Relaxed structures: Mo2SeTe3

In Mo2SeTe3, every Mo atom was replaced by Nb, Sn or W. Each began in the structure of Mo2SeTe3, and the atoms and the lattice relaxed within its symmetry.

Mo2SeTe3 (P3m1), relaxed in PBE+D3(BJ) (VASP):
{"group": "P3m1", "cell": {"a": 3.44, "c": 13.44}, "sites": [["Mo", "1a", 0, 0, 0.754], ["Mo", "1c", "2/3", "1/3", 0.2397], ["Se", "1a", 0, 0, 0.1204], ["Te", "1a", 0, 0, 0.3777], ["Te", "1c", "2/3", "1/3", 0.6172], ["Te", "1c", "2/3", "1/3", 0.8911]]}

Mo2SeTe3 (P3m1), relaxed in rev-vdW-DF2 (CP2K):
{"group": "P3m1", "cell": {"a": 3.52, "c": 13.974}, "sites": [["Mo", "1a", 0, 0, 0.7551], ["Mo", "1c", "2/3", "1/3", 0.2386], ["Se", "1a", 0, 0, 0.1242], ["Te", "1a", 0, 0, 0.3716], ["Te", "1c", "2/3", "1/3", 0.6234], ["Te", "1c", "2/3", "1/3", 0.8871]]}

Nb2SeTe3 (P3m1), relaxed in rev-vdW-DF2 (CP2K):
{"group": "P3m1", "cell": {"a": 3.653, "c": 13.85}, "sites": [["Nb", "1a", 0, 0, 0.7546], ["Nb", "1c", "2/3", "1/3", 0.2369], ["Se", "1a", 0, 0, 0.1237], ["Te", "1a", 0, 0, 0.3746], ["Te", "1c", "2/3", "1/3", 0.62], ["Te", "1c", "2/3", "1/3", 0.8902]]}

Sn2SeTe3 (P3m1), unstable to distortion according to a learned potential, relaxed in PBE+D3(BJ) (VASP):
{"group": "P3m1", "cell": {"a": 4.036, "c": 12.525}, "sites": [["Se", "1a", 0, 0, 0.1121], ["Sn", "1a", 0, 0, 0.7552], ["Sn", "1c", "2/3", "1/3", 0.2379], ["Te", "1a", 0, 0, 0.4132], ["Te", "1c", "2/3", "1/3", 0.5823], ["Te", "1c", "2/3", "1/3", 0.8993]]}

Sn2SeTe3 (P3m1), unstable to distortion according to a learned potential, relaxed in rev-vdW-DF2 (CP2K):
{"group": "P3m1", "cell": {"a": 4.142, "c": 13.028}, "sites": [["Se", "1a", 0, 0, 0.1163], ["Sn", "1a", 0, 0, 0.7577], ["Sn", "1c", "2/3", "1/3", 0.2351], ["Te", "1a", 0, 0, 0.4176], ["Te", "1c", "2/3", "1/3", 0.5786], ["Te", "1c", "2/3", "1/3", 0.8948]]}

W2SeTe3 (P3m1), relaxed in PBE+D3(BJ) (VASP):
{"group": "P3m1", "cell": {"a": 3.442, "c": 13.496}, "sites": [["Se", "1a", 0, 0, 0.1205], ["Te", "1a", 0, 0, 0.3781], ["Te", "1c", "2/3", "1/3", 0.6167], ["Te", "1c", "2/3", "1/3", 0.891], ["W", "1a", 0, 0, 0.7537], ["W", "1c", "2/3", "1/3", 0.24]]}

W2SeTe3 (P3m1), relaxed in rev-vdW-DF2 (CP2K):
{"group": "P3m1", "cell": {"a": 3.517, "c": 14.027}, "sites": [["Se", "1a", 0, 0, 0.1244], ["Te", "1a", 0, 0, 0.3715], ["Te", "1c", "2/3", "1/3", 0.6233], ["Te", "1c", "2/3", "1/3", 0.8871], ["W", "1a", 0, 0, 0.7551], ["W", "1c", "2/3", "1/3", 0.2387]]}

Sn2SeTe3 (P3m1), held on the lattice of Mo2SeTe3, relaxed in PBE+D3(BJ) (VASP):
{"group": "P3m1", "cell": {"a": 3.44, "c": 13.442}, "sites": [["Se", "1a", 0, 0, 0.0944], ["Sn", "1a", 0, 0, 0.7568], ["Sn", "1c", "2/3", "1/3", 0.232], ["Te", "1a", 0, 0, 0.4048], ["Te", "1c", "2/3", "1/3", 0.5864], ["Te", "1c", "2/3", "1/3", 0.9255]]}

Sn2SeTe3 (P3m1), held on the lattice of Mo2SeTe3, relaxed in rev-vdW-DF2 (CP2K):
{"group": "P3m1", "cell": {"a": 3.52, "c": 13.976}, "sites": [["Se", "1a", 0, 0, 0.099], ["Sn", "1a", 0, 0, 0.757], ["Sn", "1c", "2/3", "1/3", 0.2287], ["Te", "1a", 0, 0, 0.4029], ["Te", "1c", "2/3", "1/3", 0.5889], ["Te", "1c", "2/3", "1/3", 0.9235]]}
